Relaxed structures: CaCoMnGe2

One point defect at a time was put into CaCoMnGe2: Ge-on-Mn antisite; Co vacancy. The perfect cell has 25 atoms. Its lattice was held, and the atoms relaxed.

CaCoMnGe2 (I-4m2), spin-polarized, relaxed in r2SCAN:
{"group": "I-4m2", "cell": {"a": 4.064, "c": 10.495}, "sites": [["Ca", "2a", 0, 0, 0], ["Co", "2c", 0, 0.5, 0.25], ["Ge", "4e", 0, 0, 0.378], ["Mn", "2d", 0, 0.5, 0.75]]}

CaCoMnGe2 (I-4m2), spin-polarized, relaxed in r2SCAN+rVV10 (doubtful):
{"group": "I-4m2", "cell": {"a": 3.99, "c": 10.736}, "sites": [["Ca", "2a", 0, 0, 0], ["Co", "2c", 0, 0.5, 0.25], ["Ge", "4e", 0, 0, 0.3771], ["Mn", "2d", 0, 0.5, 0.75]]}

A neutral Ge-on-Mn antisite in CaCoMnGe2 (I-4m2), 25-atom cell, spin-polarized, relaxed in r2SCAN:
{"group": "I-4", "cell": {"a": 9.087, "c": 10.495}, "sites": [["Ca", "2b", 0, 0, 0.5], ["Ca", "8g", 0.0998, 0.7022, 0.9972], ["Co", "2c", 0, 0.5, 0.25], ["Co", "8g", 0.1077, 0.1934, 0.7484], ["Ge", "2d", 0, 0.5, 0.75], ["Ge", "4e", 0, 0, 0.1206], ["Ge", "8g", 0.099, 0.6946, 0.3839], ["Ge", "8g", 0.1027, 0.7089, 0.6252], ["Mn", "8g", 0.0909, 0.2046, 0.2465]]}

A neutral Ge-on-Mn antisite in CaCoMnGe2 (I-4m2), 25-atom cell, spin-polarized, relaxed in PBEsol:
{"group": "I-4", "cell": {"a": 8.78, "c": 10.497}, "sites": [["Ca", "2b", 0, 0, 0.5], ["Ca", "8g", 0.0988, 0.7007, 0.9978], ["Co", "2c", 0, 0.5, 0.25], ["Co", "8g", 0.1024, 0.195, 0.7488], ["Ge", "2d", 0, 0.5, 0.75], ["Ge", "4e", 0, 0, 0.1238], ["Ge", "8g", 0.0986, 0.698, 0.3777], ["Ge", "8g", 0.1062, 0.7108, 0.6233], ["Mn", "8g", 0.0972, 0.203, 0.2475]]}

A neutral Co vacancy in CaCoMnGe2 (I-4m2), 25-atom cell, spin-polarized, relaxed in r2SCAN:
{"group": "I-4", "cell": {"a": 9.087, "c": 10.495}, "sites": [["Ca", "2a", 0, 0, 0], ["Ca", "8g", 0.0986, 0.6977, 0.5094], ["Co", "8g", 0.091, 0.2085, 0.2507], ["Ge", "4e", 0, 0, 0.3812], ["Ge", "8g", 0.0988, 0.6946, 0.1137], ["Ge", "8g", 0.1014, 0.706, 0.8659], ["Mn", "2c", 0, 0.5, 0.25], ["Mn", "8g", 0.1088, 0.1869, 0.7505]]}

A neutral Co vacancy in CaCoMnGe2 (I-4m2), 25-atom cell, spin-polarized, relaxed in PBEsol:
{"group": "I-4", "cell": {"a": 8.78, "c": 10.497}, "sites": [["Ca", "2d", 0, 0.5, 0.75], ["Ca", "8g", 0.103, 0.2007, 0.2529], ["Co", "8g", 0.1022, 0.7023, 0.0014], ["Ge", "4f", 0, 0.5, 0.1285], ["Ge", "8g", 0.0958, 0.196, 0.8693], ["Ge", "8g", 0.0961, 0.1906, 0.6096], ["Mn", "2a", 0, 0, 0], ["Mn", "8g", 0.1053, 0.6865, 0.5018]]}

A neutral Co vacancy in CaCoMnGe2 (I-4m2), 25-atom cell, spin-polarized, relaxed in r2SCAN+rVV10:
{"group": "I-4", "cell": {"a": 8.923, "c": 10.736}, "sites": [["Ca", "2a", 0, 0, 0], ["Ca", "8g", 0.0997, 0.6981, 0.5064], ["Co", "8g", 0.0957, 0.2058, 0.2505], ["Ge", "4e", 0, 0, 0.3829], ["Ge", "8g", 0.0982, 0.6967, 0.1154], ["Ge", "8g", 0.1009, 0.7014, 0.8702], ["Mn", "2c", 0, 0.5, 0.25], ["Mn", "8g", 0.105, 0.1882, 0.7504]]}
